Relaxed structures: NbW4Mo

In NbW4Mo, one Nb atom in 6 was replaced by Hf or Ta. All runs used one cell of 36 atoms, in which the atoms and the lattice relaxed.

NbW4Mo (Amm2), relaxed in HSE06:
{"group": "Amm2", "cell": {"a": 4.503, "b": 3.173, "c": 13.458}, "sites": [["Mo", "2b", 0.5, 0, 0.8356], ["Nb", "2b", 0.5, 0, 0.1674], ["W", "2a", 0, 0, 0.3335], ["W", "2a", 0, 0, 0.6666], ["W", "2a", 0, 0, 0.9999], ["W", "2b", 0.5, 0, 0.4971]]}

Hf substituting for Nb in NbW4Mo (Amm2), 1 in 6, relaxed in r2SCAN:
{"group": "Imm2", "cell": {"a": 9.039, "b": 9.554, "c": 13.512}, "sites": [["Hf", "2a", 0, 0, 0.9177], ["Mo", "2a", 0, 0, 0.5852], ["Mo", "2b", 0, 0.5, 0.0855], ["Mo", "4d", 0, 0.1681, 0.087], ["Mo", "4d", 0, 0.3335, 0.586], ["Nb", "2b", 0, 0.5, 0.4171], ["Nb", "4d", 0, 0.1664, 0.4171], ["Nb", "4d", 0, 0.3331, 0.9171], ["W", "2a", 0, 0, 0.2476], ["W", "2b", 0, 0.5, 0.7475], ["W", "4c", 0.2497, 0, 0.7498], ["W", "4c", 0.2499, 0, 0.0837], ["W", "4c", 0.2499, 0.5, 0.9165], ["W", "4d", 0, 0.1681, 0.7459], ["W", "4d", 0, 0.3335, 0.2468], ["W", "8e", 0.2471, 0.3319, 0.4165], ["W", "8e", 0.2499, 0.1664, 0.5835], ["W", "8e", 0.25, 0.1665, 0.2499]]}

Hf substituting for Nb in NbW4Mo (Amm2), 1 in 6, relaxed in PBEsol:
{"group": "Imm2", "cell": {"a": 8.982, "b": 9.501, "c": 13.442}, "sites": [["Hf", "2a", 0, 0, 0.9177], ["Mo", "2a", 0, 0, 0.5849], ["Mo", "2b", 0, 0.5, 0.0852], ["Mo", "4d", 0, 0.1681, 0.0867], ["Mo", "4d", 0, 0.3335, 0.5857], ["Nb", "2b", 0, 0.5, 0.4171], ["Nb", "4d", 0, 0.1664, 0.4172], ["Nb", "4d", 0, 0.3332, 0.9172], ["W", "2a", 0, 0, 0.2478], ["W", "2b", 0, 0.5, 0.7477], ["W", "4c", 0.2498, 0, 0.7497], ["W", "4c", 0.2499, 0.5, 0.9166], ["W", "4c", 0.25, 0, 0.0837], ["W", "4d", 0, 0.168, 0.7461], ["W", "4d", 0, 0.3335, 0.2471], ["W", "8e", 0.2473, 0.332, 0.4166], ["W", "8e", 0.2499, 0.1665, 0.5835], ["W", "8e", 0.2499, 0.1665, 0.2498]]}

Hf substituting for Nb in NbW4Mo (Amm2), 1 in 6, relaxed in HSE06:
{"group": "Imm2", "cell": {"a": 9.021, "b": 9.527, "c": 13.471}, "sites": [["Hf", "2a", 0, 0, 0.918], ["Mo", "2a", 0, 0, 0.5852], ["Mo", "2b", 0, 0.5, 0.0855], ["Mo", "4d", 0, 0.1684, 0.0872], ["Mo", "4d", 0, 0.3334, 0.5861], ["Nb", "2b", 0, 0.5, 0.4173], ["Nb", "4d", 0, 0.1664, 0.4173], ["Nb", "4d", 0, 0.3331, 0.9173], ["W", "2a", 0, 0, 0.2474], ["W", "2b", 0, 0.5, 0.7472], ["W", "4c", 0.2497, 0, 0.7499], ["W", "4c", 0.25, 0, 0.0836], ["W", "4c", 0.25, 0.5, 0.9166], ["W", "4d", 0, 0.1682, 0.7455], ["W", "4d", 0, 0.3335, 0.2465], ["W", "8e", 0.2468, 0.3318, 0.4165], ["W", "8e", 0.2499, 0.1664, 0.5834], ["W", "8e", 0.2499, 0.1664, 0.25]]}

Ta substituting for Nb in NbW4Mo (Amm2), 1 in 6, relaxed in r2SCAN:
{"group": "Imm2", "cell": {"a": 9.03, "b": 9.544, "c": 13.491}, "sites": [["Mo", "2a", 0, 0, 0.5855], ["Mo", "2b", 0, 0.5, 0.0856], ["Mo", "4d", 0, 0.1668, 0.0856], ["Mo", "4d", 0, 0.3334, 0.5855], ["Nb", "2b", 0, 0.5, 0.4172], ["Nb", "4d", 0, 0.1666, 0.4172], ["Nb", "4d", 0, 0.333, 0.9171], ["Ta", "2a", 0, 0, 0.9171], ["W", "2a", 0, 0, 0.2474], ["W", "2b", 0, 0.5, 0.7472], ["W", "4c", 0.2496, 0, 0.0834], ["W", "4c", 0.2497, 0, 0.75], ["W", "4c", 0.2499, 0.5, 0.9166], ["W", "4d", 0, 0.1668, 0.7472], ["W", "4d", 0, 0.3334, 0.2474], ["W", "8e", 0.2498, 0.3332, 0.4166], ["W", "8e", 0.25, 0.1666, 0.2497], ["W", "8e", 0.25, 0.1666, 0.5837]]}

Ta substituting for Nb in NbW4Mo (Amm2), 1 in 6, relaxed in PBEsol:
{"group": "Imm2", "cell": {"a": 8.971, "b": 9.495, "c": 13.425}, "sites": [["Mo", "2a", 0, 0, 0.5852], ["Mo", "2b", 0, 0.5, 0.0854], ["Mo", "4d", 0, 0.1668, 0.0854], ["Mo", "4d", 0, 0.3334, 0.5853], ["Nb", "2b", 0, 0.5, 0.4172], ["Nb", "4d", 0, 0.1666, 0.4172], ["Nb", "4d", 0, 0.333, 0.9172], ["Ta", "2a", 0, 0, 0.9172], ["W", "2a", 0, 0, 0.2476], ["W", "2b", 0, 0.5, 0.7475], ["W", "4c", 0.2497, 0, 0.0834], ["W", "4c", 0.2498, 0, 0.7499], ["W", "4c", 0.2499, 0.5, 0.9166], ["W", "4d", 0, 0.1668, 0.7474], ["W", "4d", 0, 0.3334, 0.2476], ["W", "8e", 0.2498, 0.3331, 0.4166], ["W", "8e", 0.25, 0.1666, 0.2497], ["W", "8e", 0.25, 0.1666, 0.5837]]}

Ta substituting for Nb in NbW4Mo (Amm2), 1 in 6, relaxed in HSE06:
{"group": "Imm2", "cell": {"a": 9.005, "b": 9.52, "c": 13.458}, "sites": [["Mo", "2a", 0, 0, 0.5855], ["Mo", "2b", 0, 0.5, 0.0856], ["Mo", "4d", 0, 0.1669, 0.0857], ["Mo", "4d", 0, 0.3334, 0.5855], ["Nb", "2b", 0, 0.5, 0.4174], ["Nb", "4d", 0, 0.1665, 0.4174], ["Nb", "4d", 0, 0.333, 0.9174], ["Ta", "2a", 0, 0, 0.9174], ["W", "2a", 0, 0, 0.2472], ["W", "2b", 0, 0.5, 0.747], ["W", "4c", 0.2497, 0, 0.0833], ["W", "4c", 0.2497, 0, 0.7501], ["W", "4c", 0.2499, 0.5, 0.9166], ["W", "4d", 0, 0.1669, 0.7469], ["W", "4d", 0, 0.3335, 0.2471], ["W", "8e", 0.2496, 0.333, 0.4166], ["W", "8e", 0.2499, 0.1666, 0.2498], ["W", "8e", 0.25, 0.1666, 0.5835]]}
